Fe7Sn7F34 (C2/m)

Fe7Sn7F34 was derived from Fe7Pb7F34 (C2/m) by replacing Pb by Sn.

How was it computed?
Our DFT code relaxed the cell in HSE06, with our DFT code's soft PAW datasets, plane waves to 420 eV, Gaussian smearing of 0.02 eV. A copy was also relaxed with r2SCAN (our DFT code).

Computing times, on virtual CPUs of a shared AMD EPYC server
Method | k-points | One run
HSE06 (our DFT code) | 3×3×3 | 9.6 min on 16 CPUs
r2SCAN (our DFT code) | 3×3×3 | 5.5 min on 8 CPUs
r2SCAN+rVV10 (our DFT code) | 3×3×3 | 1.7 min on 16 CPUs
PBEsol0 (our DFT code) | 2×2×2 | 3.6 min on 12 CPUs
One run is the wall time to compute the 48-atom cell from scratch, at fixed geometry with those k-points, plus any analysis of its bands, orbitals and charges, which differs between methods. Semilocal runs correct the energies, forces and stresses of PBEsol0 (our DFT code) for a coarse k-mesh, and a single run's time leaves them out.

Bulk Fe7Sn7F34 was computed with parallel spins. At its relaxed geometry under PBEsol, the lower of two antiparallel starts ends about 60 meV per magnetic atom lower, so the moment, gap and stability given are not the ground state's.

Where are the atoms?
The crystal is monoclinic, C2/m (No. 12), with a = 16.098 Å, b = 11.432 Å, c = 7.807 Å, β = 101.9°. Its sites are F 8j (0.3580, 0.3852, 0.021), 8j (0.3703, 0.1467, 0.005), 8j (0.2731, 0.2475, 0.207), 8j (0.0024, 0.1989, 0.177), 8j (0.4253, 0.1363, 0.363), 8j (0.0988, 0.1193, 0.616), 8j (0.2415, 0.1192, 0.493), 4i (0.7479, 0, 0.214), 4i (0.1095, 0, 0.295), 4i (0.5861, 0, 0.337); Fe 2d (0, 1/2, 1/2), 4i (0.1636, 0, 0.530), 8j (0.3930, 0.2586, 0.201); Sn 2a (0, 0, 0), 4i (0.2524, 0, 0.068), 8j (0.1526, 0.3124, 0.290).

What is known of its stability?
At 0 K, PBEsol in our DFT code finds it unstable against strain.

What does the calculation predict?
Property | HSE06 | r2SCAN
Band gap (eV) | 1.50 | 0.15
Formation energy (eV/atom) | −2.464 | −2.478
Spin moment per atom (μB) | 0.71 | 0.71
Volume per atom (Å³) | 14.64 | 14.16

The hybrid PBEsol0 in our DFT code disagrees on the band gap, giving 2.09 eV. Local-orbital LDA+U in the program SIESTA disagrees on the volume per atom, giving 12.84 Å³. Local-orbital LDA in the program CP2K has no result, as it didn't converge within the allowed steps. PBEsol+DMFT in the program w2dynamics has no result, as it moved more charge than its fixed density allows.